Magnetic moments of Mg2Fe2OF6 (Fd-3m)

The starting structure is that of Hg2Ni2OF6 (Fd-3m), with Ni replaced by Fe, and Hg replaced by Mg.

VASP relaxed the atoms and the lattice in PBE+U, with PBE PAW potentials (O, F, Mg, Fe_pv), a 520 eV cutoff, Gaussian smearing of 0.05 eV, U = 5.3 eV on Fe d and 4×4×4 k-points along the computed cell's own vectors. r2SCAN was run once at that geometry, with no U, from the same starting spins. The spins are collinear and spin–orbit coupling is left out, so no moment has an orbital part. An atom's moment is the part within a sphere round it, so the atoms' moments needn't add up to the cell's. In a test, such moments on V to Ni lay typically 0.2 to 0.4 μB from measured ordered moments. In a test, a search of spin orders like the one below ended with antiparallel spins for three in four known antiferromagnets, and with parallel ones for seven in eight ferromagnets.

Computing times, on virtual CPUs of a shared Intel Xeon server
Method | k-points | Work | Runs | Total CPU time
PBE+U (VASP) | 4×4×4 | 1 cell of 22 atoms, relaxed | 6 | 2.3 h
r2SCAN (VASP) | 4×4×4 | 1 cell of 22 atoms, fixed geometry | 1 | 59 min
A total includes any relaxation, mostly from another method's geometry, and further runs for band edges, spin states, other properties or references, whose cells and meshes can differ.

The PBE+U formation energy is against the pure elements, each relaxed by the same method but with no U on Fe. It includes the fitted corrections of Wang et al. (2021) that the Materials Project uses: −0.687 eV for each O, −0.462 eV for each F and −2.256 eV for each Fe. In a test on known compounds, such values lay typically 0.05 eV per atom from measured enthalpies, and over 0.18 in one case of ten. It doesn't show whether the crystal is stable against other compounds.

Property | Method and value
Net spin moment of the 22-atom cell | PBE+U gives 0.00 μB, r2SCAN gives 0.00 μB
Formation energy | PBE+U gives −2.832 eV/atom
Volume | PBE+U gives 11.79 Å³ per atom

In PBE+U the state given has antiparallel spins that cancel, and a gap at the computed k-points. Its spins started with sizes of 5 μB on Fe. The crystal was first relaxed from a start with parallel spins, and two other patterns of signs were then tried at that geometry. The lower lay 6 meV per atom of Fe below the first state, so it was relaxed in its turn and is the one given. The first had parallel spins, with a net moment of 16.00 μB for this cell. So small a difference leaves the true order open. The relaxation kept the symmetry of the atoms and their starting spins. Any distortions of under 0.02 Å were then averaged out.

The crystal is cubic (Fd-3m). Its 22-atom cell in JSON:
{"lattice_angstrom": [[0.0, 5.0623, 5.0623], [5.0623, 0.0, 5.0623], [5.0623, 5.0623, 0.0]], "species": ["O", "O", "F", "F", "F", "F", "F", "F", "F", "F", "F", "F", "F", "F", "Mg", "Mg", "Mg", "Mg", "Fe", "Fe", "Fe", "Fe"], "fractional": [[0.25, 0.25, 0.25], [0.0, 0.0, 0.0], [0.7237, 0.2763, 0.7237], [0.9737, 0.9737, 0.5263], [0.5263, 0.5263, 0.9737], [0.9737, 0.5263, 0.9737], [0.9737, 0.5263, 0.5263], [0.5263, 0.9737, 0.9737], [0.2763, 0.7237, 0.7237], [0.2763, 0.2763, 0.7237], [0.7237, 0.7237, 0.2763], [0.7237, 0.2763, 0.2763], [0.5263, 0.9737, 0.5263], [0.2763, 0.7237, 0.2763], [0.125, 0.125, 0.625], [0.125, 0.125, 0.125], [0.625, 0.125, 0.125], [0.125, 0.625, 0.125], [0.125, 0.625, 0.625], [0.625, 0.125, 0.625], [0.625, 0.625, 0.125], [0.625, 0.625, 0.625]]}

Spin moments in μB, in the same order of atoms:
PBE+U: 0.00 0.00 0.00 0.04 −0.04 0.00 0.00 0.00 0.00 0.04 −0.04 0.00 0.00 0.00 0.00 0.00 0.00 0.00 3.78 3.78 −3.78 −3.78
r2SCAN: 0.00 0.00 0.00 0.07 −0.07 0.00 0.00 0.00 0.00 0.07 −0.07 0.00 0.00 0.00 0.00 0.00 0.00 0.00 3.70 3.70 −3.70 −3.70